Orthorhombic Sr4Cu2O4BrClI2 from first principles

This crystal was derived from Sr2CuO2ClI (I4mm) by replacing 50% of the Cl by Br in an ordered pattern.

Structure relaxed by r2SCAN in the program VASP. Relaxed separately: PBEsol (VASP) and the machine-learned potential SevenNet-0.

Computing times, on virtual CPUs of a shared Intel Xeon server
Method | k-points | One run
r2SCAN (VASP) | 5×5×5 | not given
r2SCAN (GPAW) | 5×5×5 | 45 min on 8 CPUs
PBEsol (VASP) | 5×5×5 | not given
HSE06 (VASP) | 6×6×6 | not given
SevenNet-0 | n/a | under 1 s on 1 CPU
PBEsol+DMFT (w2dynamics) | 6×6×6 | not given
One run is the wall time to compute the 14-atom cell from scratch, at fixed geometry with those k-points, plus any analysis of its bands, orbitals and charges, which differs between methods. HSE06 (VASP) takes its exact exchange from every second k-point along each axis. DMFT's k-points and times are for primitive cells, which can have fewer atoms, and one run covers its bands and all the iterations of its loop.

The formation energy's elemental references include the Br2 molecule and the I2 molecule. The density of states is a broadened average over interpolated bands, and can be 20% or more from the value at the Fermi level itself. The k-mesh alone can make changes of about 3% in the density of states, so its trend here is hardly resolved.

{"space_group": "Amm2 (No. 38)", "abc_angstrom": [5.654, 5.654, 18.924], "angles": [90, 90, 90], "sites": [["O", "8f", 0.2505, 0.2495, 0.0891], ["Br", "2b", 0.5, 0, 0.2519], ["Cl", "2a", 0, 0, 0.7398], ["Cu", "2b", 0.5, 0, 0.0889], ["Cu", "2a", 0, 0, 0.5892], ["Sr", "2a", 0, 0, 0.0019], ["Sr", "2b", 0.5, 0, 0.502], ["Sr", "2a", 0, 0, 0.1791], ["Sr", "2b", 0.5, 0, 0.6791], ["I", "2a", 0, 0, 0.4066], ["I", "2b", 0.5, 0, 0.9064]]}

Property | r2SCAN | PBEsol | SevenNet-0
Formation energy (eV/atom) | −2.174 | −1.998 | −1.943
Volume per atom (Å³) | 21.61 | 20.73 | 22.75
Bulk modulus (GPa) | n/a | n/a | 20
Density of states within 0.4 eV of E_F (states/eV per atom) | 0.14 | 0.18 | n/a

It has no band gap in r2SCAN, and the states at the Fermi level are mainly Cu d and O p. Dynamical mean-field theory (PBEsol+DMFT in w2dynamics; U = 9.4 eV and J = 0.98 eV on Cu d; a static U of 3 eV on Br p and 4 eV on Cl p and 3 eV on I p and 8 eV on O p) describes the paramagnet at 600 K. Such results depend on U and J, and a gap is typically 0.6 eV off. The paramagnet is an insulator, whose states are 54% Cu d just below the gap and 82% just above. It has a gap of about 1.5 eV and unscreened d moments of up to 0.8 μB.

At 0 K, SevenNet-0 finds no imaginary vibration in a supercell of 56 atoms.